Relaxed structures: Ta2O5

In Ta2O5, every Ta atom was replaced by V or Sb. Each began in the structure of Ta2O5, and the atoms and the lattice relaxed within its symmetry.

Sb2O5 (I4/mmm), unstable to distortion according to a learned potential, relaxed in PBE (GPAW):
{"group": "I4/mmm", "cell": {"a": 5.334, "c": 9.251}, "sites": [["O", "2a", 0, 0, 0], ["O", "8f", 0.25, 0.25, 0.25], ["Sb", "4e", 0, 0, 0.2054]]}

Sb2O5 (I4/mmm), held on the lattice of Ta2O5, relaxed in PBE (GPAW):
{"group": "I4/mmm", "cell": {"a": 5.295, "c": 9.631}, "sites": [["O", "2a", 0, 0, 0], ["O", "8f", 0.25, 0.25, 0.25], ["Sb", "4e", 0, 0, 0.2004]]}
